SrCo2Nb2O9 (Cmc21)

The starting structure is that of SrBi2Ta2O9 (Cmc21), with Bi replaced by Co, and Ta replaced by Nb.

VASP relaxed the atoms and the lattice in PBE+U, with PBE PAW potentials (O, Co, Sr_sv, Nb_pv), a 520 eV cutoff, Gaussian smearing of 0.05 eV, U = 3.32 eV on Co d and 4×4×4 k-points along the computed cell's own vectors. r2SCAN was run once at that geometry, with no U, from the same starting spins. The spins are collinear and spin–orbit coupling is left out, so no moment has an orbital part. An atom's moment is the part within a sphere round it, so the atoms' moments needn't add up to the cell's. In a test, such moments on V to Ni lay typically 0.2 to 0.4 μB from measured ordered moments. In a test, a search of spin orders like the one below ended with antiparallel spins for three in four known antiferromagnets, and with parallel ones for seven in eight ferromagnets.

Computing times, on virtual CPUs of a shared Intel Xeon server
Method | k-points | Work | Runs | Total CPU time
PBE+U (VASP) | 4×4×4 | 1 cell of 28 atoms, relaxed | 23 | 50 h
r2SCAN (VASP) | 4×4×4 | 1 cell of 28 atoms, fixed geometry | 1 | 2.2 h
A total includes any relaxation, mostly from another method's geometry, and further runs for band edges, spin states, other properties or references, whose cells and meshes can differ.

A machine-learned potential finds that the relaxed structure, once disturbed, distorts and gains about 37 meV per atom or more. The atoms moved far, or the cell changed much in shape, as it relaxed. So its bonds may not be those of the starting structure. The PBE+U formation energy is against the pure elements, each relaxed by the same method but with no U on Co. It includes the fitted corrections of Wang et al. (2021) that the Materials Project uses: −0.687 eV for each O and −1.638 eV for each Co. In a test on known compounds, such values lay typically 0.05 eV per atom from measured enthalpies, and over 0.18 in one case of ten. It doesn't show whether the crystal is stable against other compounds.

The crystal is orthorhombic (Cmc21). Its 28-atom cell in extended XYZ format, in Å:
28
Lattice="0 5.6096 0 0 0 5.5489 11.8693 -2.8048 0" pbc="T T T"
O 2.253 2.72 4.523
O 9.616 0.084 1.749
O 2.253 2.889 1.749
O 9.616 -0.084 4.523
O 1.567 -0.068 4.386
O 10.303 2.873 1.611
O 1.567 0.068 1.611
O 10.303 2.736 4.386
O 5.989 -0.837 3.959
O 5.881 3.642 1.185
O 0 1.739 3.073
O 0 3.871 0.299
O 3.861 0.504 3.051
O 8.009 2.3 0.276
O 3.861 -0.504 0.276
O 8.009 3.309 3.051
O 5.881 1.968 3.959
O 5.989 0.837 1.185
Co 5.078 0.599 4.755
Co 6.791 2.206 1.98
Co 5.078 -0.599 1.98
Co 6.791 3.404 4.755
Sr 0 1.422 0.163
Sr 0 4.188 2.937
Nb 2.116 4.244 0.173
Nb 2.116 1.365 2.948
Nb 9.753 1.439 0.173
Nb 9.753 -1.439 2.948

Spin moments in μB, in the same order of atoms:
PBE+U: 0.01 −0.01 0.01 −0.01 0.01 −0.01 0.01 −0.01 −0.06 0.06 0.00 0.00 0.13 −0.13 0.13 −0.13 0.06 −0.06 2.91 −2.91 2.91 −2.91 0.00 0.00 0.03 0.03 −0.03 −0.03
r2SCAN: 0.00 −0.01 0.00 −0.01 0.01 −0.01 0.01 −0.01 −0.12 0.12 0.00 0.00 0.14 −0.14 0.14 −0.14 0.12 −0.12 2.79 −2.79 2.79 −2.79 0.00 0.00 0.03 0.03 −0.03 −0.03

Net spin moment of the 28-atom cell: PBE+U gives 0.00 μB, r2SCAN gives 0.00 μB
Formation energy: PBE+U gives −2.424 eV/atom
Volume: PBE+U gives 13.19 Å³ per atom

In PBE+U the state given has antiparallel spins that cancel, and a gap at the computed k-points. Its spins started with sizes of 4 μB on Co. The crystal was first relaxed from a start with parallel spins, and two other patterns of signs were then tried at that geometry. The lower lay 217 meV per atom of Co below the first state, so it was relaxed in its turn and is the one given. The first had parallel spins, with a net moment of 16.00 μB for this cell. An order that wasn't tried may lie lower. The same was done from low starting moments on Co, which ended 27 meV per atom higher, with up to 2.0 μB on Co. The relaxation kept the symmetry of the atoms and their starting spins. Any distortions of under 0.02 Å were then averaged out.